Tetragonal LaTi2TaO8 from first principles

LaTi2TaO8 was derived from LaSi2TaO8 (I-4m2; itself made from HfSiO4 by substitution) by replacing Si by Ti.

Method
The geometry is from PBEsol (VASP, 520 eV cutoff) under symmetry constraints. Values from the machine-learned potential MACE-MPA-0 follow a separate relaxation.

Computing times, on virtual CPUs of a shared server
Method | k-points | One run
PBEsol (VASP) | 6×6×6 | 5.1 min on 2 CPUs
MACE-MPA-0 | n/a | 2.2 s on 1 CPU
One run is the wall time to compute the 12-atom cell from scratch, at fixed geometry with those k-points, plus any analysis of its bands, orbitals and charges, which differs between methods.

Properties
Property | PBEsol | MACE-MPA-0
Band gap (eV) | 2.51 | n/a
Formation energy (eV/atom) | −3.060 | −3.107
Volume per atom (Å³) | 13.01 | 13.45
Bulk modulus (GPa) | n/a | 173
Harmonic-mean electron mass (m_e) | 1.051 | n/a
Harmonic-mean hole mass (m_e) | 1.25 | n/a

In PBEsol the gap is indirect; the valence edge is mainly O p; the conduction edge is mainly Ta d and Ti d.

Stability
At 0 K, MACE-MPA-0 finds no imaginary vibration at the zone centre.

Structure
data_LaTi2TaO8
_symmetry_space_group_name_H-M 'I-4m2'
_symmetry_Int_Tables_number 119
_cell_length_a 7.025
_cell_length_b 7.025
_cell_length_c 6.326
_cell_angle_alpha 90
_cell_angle_beta 90
_cell_angle_gamma 90
loop_
_atom_site_label
_atom_site_fract_x
_atom_site_fract_y
_atom_site_fract_z
O1 0 0.1713 0.2865
O2 0.2898 0 0.0817
Ti1 0.5 0 0.25
Ti2 0 0 0.5
La1 0 0.5 0.25
Ta1 0 0 0

La has 8 O at 2.32 to 2.57 Å; Ta has 8 O at 2.10 to 2.18 Å; Ti has 4 O at 1.81 to 1.82 Å.